Relaxed structures: Ti3SiO8

Biaxial strain was applied to Ti3SiO8 in the (001) plane. Positive strain is tensile. Indices refer to the conventional cell of the ordered crystal (C2/m). The atoms and the rest of the lattice relaxed, so that the only stress is the imposed one.

Ti3SiO8 (C2/m), -2% biaxial strain in the (001) plane, relaxed in PBEsol (VASP):
{"group": "C2/m", "cell": {"a": 8.758, "b": 5.667, "c": 4.61, "beta": 90.22}, "sites": [["O", "4i", 0.1402, 0, 0.675], ["O", "4i", 0.1432, 0.5, 0.7048], ["O", "8j", 0.1007, 0.2698, 0.177], ["Si", "2b", 0, 0.5, 0], ["Ti", "2a", 0, 0, 0], ["Ti", "4f", 0.25, 0.25, 0.5]]}

Ti3SiO8 (C2/m), -1% biaxial strain in the (001) plane, relaxed in PBEsol (VASP):
{"group": "C2/m", "cell": {"a": 8.847, "b": 5.724, "c": 4.559, "beta": 90.19}, "sites": [["O", "4i", 0.1433, 0, 0.6793], ["O", "4i", 0.1457, 0.5, 0.7089], ["O", "8j", 0.0979, 0.2698, 0.1816], ["Si", "2b", 0, 0.5, 0], ["Ti", "2a", 0, 0, 0], ["Ti", "4f", 0.25, 0.25, 0.5]]}

Ti3SiO8 (C2/m), +1% biaxial strain in the (001) plane, relaxed in PBEsol (VASP):
{"group": "C2/m", "cell": {"a": 9.026, "b": 5.84, "c": 4.455, "beta": 90.1}, "sites": [["O", "4i", 0.1488, 0, 0.6874], ["O", "4i", 0.1499, 0.5, 0.7167], ["O", "8j", 0.093, 0.2697, 0.1902], ["Si", "2b", 0, 0.5, 0], ["Ti", "2a", 0, 0, 0], ["Ti", "4f", 0.25, 0.25, 0.5]]}

Ti3SiO8 (C2/m), +2% biaxial strain in the (001) plane, relaxed in PBEsol (VASP):
{"group": "C2/m", "cell": {"a": 9.115, "b": 5.898, "c": 4.404, "beta": 90.05}, "sites": [["O", "4i", 0.1509, 0, 0.6904], ["O", "4i", 0.1513, 0.5, 0.7195], ["O", "8j", 0.0912, 0.2696, 0.1936], ["Si", "2b", 0, 0.5, 0], ["Ti", "2a", 0, 0, 0], ["Ti", "4f", 0.25, 0.25, 0.5]]}

Ti3SiO8 (C2/m), +2% biaxial strain in the (001) plane, other dimensions held, relaxed in PBEsol (VASP):
{"group": "C2/m", "cell": {"a": 9.115, "b": 5.898, "c": 4.507, "beta": 90.15}, "sites": [["O", "4i", 0.1493, 0, 0.6863], ["O", "4i", 0.1503, 0.5, 0.7144], ["O", "8j", 0.0927, 0.2696, 0.1884], ["Si", "2b", 0, 0.5, 0], ["Ti", "2a", 0, 0, 0], ["Ti", "4f", 0.25, 0.25, 0.5]]}
